Tetragonal Zr4CoIrPt2Cu4Al4 from first principles

Zr4CoIrPt2Cu4Al4 was derived from Zr2IrPtCu2Al2 (P-4m2) by replacing 50% of the Ir by Co in an ordered pattern.

How was it computed?
Our DFT code relaxed the cell in r2SCAN, with our DFT code's soft PAW datasets, plane waves to 500 eV, Gaussian smearing of 0.1 eV. That geometry also served for the hybrid HSE06 (our DFT code) and the hybrid HISS (our DFT code). A copy was also relaxed with the machine-learned potential SevenNet-0.

Computing times, on virtual CPUs of a shared AMD EPYC server
Method | k-points | One run
r2SCAN (our DFT code) | 6×6×6 | 2.3 min on 1 CPU
r2SCAN (VASP) | 6×6×6 | not given
r2SCAN+rVV10 (our DFT code) | 6×6×6 | 2.8 min on 2 CPUs
HSE06 (our DFT code) | 6×6×6 | 93 s on 12 CPUs
HISS (our DFT code) | 6×6×6 | 2.1 min on 12 CPUs
SevenNet-0 | n/a | under 1 s on 1 CPU
One run is the wall time to compute the 16-atom cell from scratch, at fixed geometry with those k-points, plus any analysis of its bands, orbitals and charges, which differs between methods.

The properties listed below are for a state with no moment on Co. HSE06 tends to make a metal's bands too wide and its moments too large, so a GGA is often nearer to measurement. HISS tends to make a metal's bands too wide and its moments too large, so a GGA is often nearer to measurement. HISS is a doubly range-separated hybrid on PBE, with exact exchange only at middle range. The density of states is a broadened average over interpolated bands, and can be 20% or more from the value at the Fermi level itself.

Where are the atoms?
data_Zr4CoIrPt2Cu4Al4
_symmetry_space_group_name_H-M 'I-42m'
_symmetry_Int_Tables_number 121
_cell_length_a 6.249
_cell_length_b 6.249
_cell_length_c 12.61
_cell_angle_alpha 90
_cell_angle_beta 90
_cell_angle_gamma 90
loop_
_atom_site_label
_atom_site_fract_x
_atom_site_fract_y
_atom_site_fract_z
Al1 0.2507 0.2507 0.3779
Cu1 0 0.5 0
Cu2 0 0 0.264
Zr1 0.2385 0.2385 0.1206
Co1 0 0 0
Ir1 0 0 0.5
Pt1 0 0.5 0.25

What does the calculation predict?
Property | Method and value
Formation energy (eV/atom) | r2SCAN gives −0.670, SevenNet-0 gives −0.652
Volume per atom (Å³) | r2SCAN gives 15.39, SevenNet-0 gives 15.62
Density of states within 0.4 eV of E_F (states/eV per atom) | r2SCAN gives 0.51, HSE06 gives 0.43, HISS gives 0.40

It has no band gap in r2SCAN. It has none in HSE06 or HISS either.

What is known of its stability?
At 0 K, PBEsol in our DFT code finds a vibration that is very soft or unstable.